Relaxed structures: MoC

In MoC, one Mo atom in 18 was replaced by In, Sn or Sb. All runs used one cell of 36 atoms, in which the atoms and the lattice relaxed.

In substituting for Mo in MoC (P63/mmc), 1 in 18, relaxed in PBEsol (GPAW):
{"group": "R-3m", "cell": {"a": 8.737, "c": 16.996}, "sites": [["C", "18h", 0.0965, 0.5482, 0.7527], ["C", "18h", 0.1105, 0.221, 0.4173], ["C", "18h", 0.111, 0.2219, 0.7498], ["In", "3a", 0, 0, 0], ["Mo", "3b", 0, 0, 0.5], ["Mo", "6c", 0, 0, 0.1662], ["Mo", "6c", 0, 0, 0.3331], ["Mo", "18f", 0, 0.3417, 0], ["Mo", "18g", 0, 0.3351, 0.5]]}

Sn substituting for Mo in MoC (P63/mmc), 1 in 18, relaxed in PBEsol (GPAW):
{"group": "R-3m", "cell": {"a": 8.73, "c": 17.009}, "sites": [["C", "18h", 0.0987, 0.5494, 0.7522], ["C", "18h", 0.1105, 0.221, 0.4173], ["C", "18h", 0.111, 0.5555, 0.4165], ["Mo", "3b", 0, 0, 0.5], ["Mo", "6c", 0, 0, 0.1667], ["Mo", "6c", 0, 0, 0.333], ["Mo", "18f", 0, 0.3419, 0], ["Mo", "18g", 0, 0.3358, 0.5], ["Sn", "3a", 0, 0, 0]]}

Sb substituting for Mo in MoC (P63/mmc), 1 in 18, relaxed in PBEsol (GPAW):
{"group": "R-3m", "cell": {"a": 8.724, "c": 17.024}, "sites": [["C", "18h", 0.0998, 0.5499, 0.7521], ["C", "18h", 0.1105, 0.221, 0.4175], ["C", "18h", 0.111, 0.5555, 0.4164], ["Mo", "3b", 0, 0, 0.5], ["Mo", "6c", 0, 0, 0.1674], ["Mo", "6c", 0, 0, 0.333], ["Mo", "18f", 0, 0.3421, 0], ["Mo", "18g", 0, 0.3366, 0.5], ["Sb", "3a", 0, 0, 0]]}
